Relaxed structures: CaLa4Se5

One point defect at a time was put into CaLa4Se5: Ca-on-La antisite; Ca interstitial; C interstitial. The perfect cell has 30 atoms. Its lattice was held, and the atoms relaxed.

A neutral Ca-on-La antisite in CaLa4Se5 (I4/m), 30-atom cell, relaxed in r2SCAN:
30
Lattice="0 9.5994 0 9.5994 0 0 4.7997 -4.7997 -9.1226" pbc="T T T"
Se 8.649 -2.817 -6.153
La 5.725 -1.876 -6.058
Se 12.385 -0.948 -6.097
Ca 9.598 -0.009 -6.081
Se 6.806 0.943 -6.097
La 3.859 1.889 -6.07
Se 10.543 2.795 -6.096
La 7.692 3.836 -6.054
Se 4.801 4.802 -6.085
La 11.509 5.737 -6.05
La 2.892 -0.964 -3.068
La 6.709 0.937 -3.072
La 10.525 2.923 -3.065
La 8.659 6.689 -3.052
Se 9.6 0.002 -3.037
Se 3.849 1.983 -2.97
Se 7.586 3.852 -3.026
Ca 4.799 4.791 -3.041
Se 2.007 5.743 -3.026
Se 5.743 7.595 -3.026
Ca 0.001 0.008 0
Se 6.73 0.964 0
Ca 3.846 1.933 0
Se 1.004 2.791 0
La 7.729 3.867 0
Se 4.784 4.749 0
La 1.883 5.767 0
Se 8.66 6.816 0
La 5.767 7.671 0
Se 2.85 8.727 0

A neutral Ca-on-La antisite in CaLa4Se5 (I4/m), 30-atom cell, relaxed in PBEsol:
30
Lattice="0 9.4654 0 9.4654 0 0 4.7327 -4.7327 -8.999" pbc="T T T"
Se 8.528 -2.781 -6.064
La 5.651 -1.862 -5.981
Se 12.222 -0.935 -6.011
Ca 9.465 -0.007 -5.997
Se 6.702 0.929 -6.011
La 3.802 1.872 -5.988
Se 10.396 2.762 -6.011
La 7.581 3.784 -5.98
Se 4.734 4.734 -6.003
La 11.35 5.658 -5.976
La 2.849 -0.949 -3.019
Se 9.466 0.002 -2.996
La 6.617 0.925 -3.023
La 10.384 2.871 -3.018
Se 7.49 3.798 -2.988
Ca 4.732 4.726 -3.002
Se 1.969 5.662 -2.988
La 8.534 6.604 -3.011
Se 5.663 7.495 -2.988
Se 3.795 1.952 -2.934
Ca 9.462 0.007 0
Se 6.634 0.951 0
Ca 3.794 1.902 0
Se 0.99 2.762 0
La 7.614 3.808 0
Se 4.719 4.683 0
La 1.869 5.69 0
Se 8.538 6.71 0
La 5.681 7.565 0
Se 2.808 8.602 0

A neutral Ca interstitial in CaLa4Se5 (I4/m), 30-atom cell, relaxed in r2SCAN:
31
Lattice="0 9.5994 0 9.5994 0 0 4.7997 -4.7997 -9.1226" pbc="T T T"
Se 13.498 1.891 -9.114
La 10.333 2.741 -8.986
Ca 5.034 4.897 -8.761
Se 8.673 -2.854 -6.222
Se 12.427 -1.029 -6.152
Ca 9.625 -0.077 -6.212
Se 6.849 0.885 -6.244
La 5.782 -1.925 -6.094
La 3.926 1.81 -6.065
Se 10.599 2.698 -6.07
La 7.755 3.788 -6.11
La 11.487 5.656 -6.08
Se 4.822 4.757 -5.985
La 6.509 1.07 -3.359
Se 9.693 -0.031 -3.3
La 8.859 6.358 -3.329
La 2.961 -0.994 -3.123
Se 3.748 1.981 -3.063
La 10.511 2.904 -3.095
Se 7.572 3.762 -3.073
Ca 4.84 4.714 -3.06
Se 2.144 5.683 -3.081
Se 5.8 7.498 -3.056
Ca 7.847 8.619 -1.632
La 3.861 1.819 -0.066
Se 4.828 4.672 -0.066
La 1.968 5.696 -0.079
Se 2.778 8.612 -0.063
Se 6.8 0.903 -0.014
Se 0.981 2.796 -0.032
La 7.733 3.795 -0.049

A neutral Ca interstitial in CaLa4Se5 (I4/m), 30-atom cell, relaxed in PBEsol:
31
Lattice="0 9.4654 0 9.4654 0 0 4.7327 -4.7327 -8.999" pbc="T T T"
Se 13.303 1.838 -8.995
La 10.215 2.703 -8.874
Ca 4.958 4.828 -8.624
Ca 9.492 -0.076 -6.153
Se 8.563 -2.827 -6.139
Se 12.266 -1.006 -6.058
Se 6.736 0.875 -6.15
La 5.706 -1.916 -6.02
La 3.848 1.802 -6.001
Se 10.437 2.679 -5.982
La 7.631 3.735 -6.034
La 11.353 5.589 -6.008
Se 4.759 4.684 -5.88
Se 9.558 -0.032 -3.298
La 6.442 1.056 -3.287
La 8.722 6.301 -3.275
La 2.904 -0.997 -3.07
Se 3.704 1.938 -3.034
La 10.368 2.838 -3.04
Se 7.481 3.722 -3.036
Ca 4.772 4.652 -3.006
Se 2.096 5.588 -3.044
Se 5.726 7.41 -3.017
Ca 7.77 8.519 -1.594
La 3.796 1.8 -0.07
Se 4.755 4.61 -0.071
La 1.935 5.615 -0.08
Se 2.747 8.485 -0.06
Se 6.678 0.897 -0.013
Se 0.966 2.763 -0.031
La 7.615 3.726 -0.043

A neutral C interstitial in CaLa4Se5 (I4/m), 30-atom cell, relaxed in r2SCAN:
{"group": "I-4", "cell": {"a": 9.599, "c": 18.245}, "sites": [["C", "2c", 0, 0.5, 0.25], ["Ca", "2a", 0, 0, 0], ["Ca", "4e", 0, 0, 0.3325], ["La", "8g", 0.088, 0.6806, 0.1755], ["La", "8g", 0.0922, 0.6932, 0.834], ["La", "8g", 0.0998, 0.7004, 0.5039], ["Se", "2b", 0, 0, 0.5], ["Se", "4e", 0, 0, 0.1668], ["Se", "8g", 0.0962, 0.7055, 0.0027], ["Se", "8g", 0.1026, 0.712, 0.669], ["Se", "8g", 0.1107, 0.7287, 0.3441]]}

A neutral C interstitial in CaLa4Se5 (I4/m), 30-atom cell, relaxed in PBEsol:
{"group": "I-4", "cell": {"a": 9.465, "c": 17.998}, "sites": [["C", "2c", 0, 0.5, 0.25], ["Ca", "2a", 0, 0, 0], ["Ca", "4e", 0, 0, 0.3327], ["La", "8g", 0.0894, 0.683, 0.1743], ["La", "8g", 0.0939, 0.6952, 0.8342], ["La", "8g", 0.0998, 0.7003, 0.5029], ["Se", "2b", 0, 0, 0.5], ["Se", "4e", 0, 0, 0.1667], ["Se", "8g", 0.0967, 0.7053, 0.0025], ["Se", "8g", 0.102, 0.7103, 0.6687], ["Se", "8g", 0.1089, 0.7262, 0.3426]]}
